Relaxed structures: Sr

Biaxial strain was applied to pure Sr in the (001) plane. Positive strain is tensile. The atoms and the rest of the lattice relaxed, so that the only stress is the imposed one.

Sr (Im-3m), -0.8% biaxial strain in the (001) plane, relaxed in PBEsol (Quantum ESPRESSO):
{"group": "I4/mmm", "cell": {"a": 4.64, "c": 4.741}, "sites": [["Sr", "2a", 0, 0, 0]]}

Sr (Im-3m), +0.8% biaxial strain in the (001) plane, relaxed in PBEsol (Quantum ESPRESSO):
{"group": "I4/mmm", "cell": {"a": 4.715, "c": 4.62}, "sites": [["Sr", "2a", 0, 0, 0]]}

Sr (Im-3m), +1.6% biaxial strain in the (001) plane, relaxed in PBEsol (Quantum ESPRESSO):
{"group": "I4/mmm", "cell": {"a": 4.752, "c": 4.57}, "sites": [["Sr", "2a", 0, 0, 0]]}

Sr (Im-3m), +1.6% biaxial strain in the (001) plane, other dimensions held, relaxed in PBEsol (Quantum ESPRESSO):
{"group": "I4/mmm", "cell": {"a": 4.752, "c": 4.677}, "sites": [["Sr", "2a", 0, 0, 0]]}
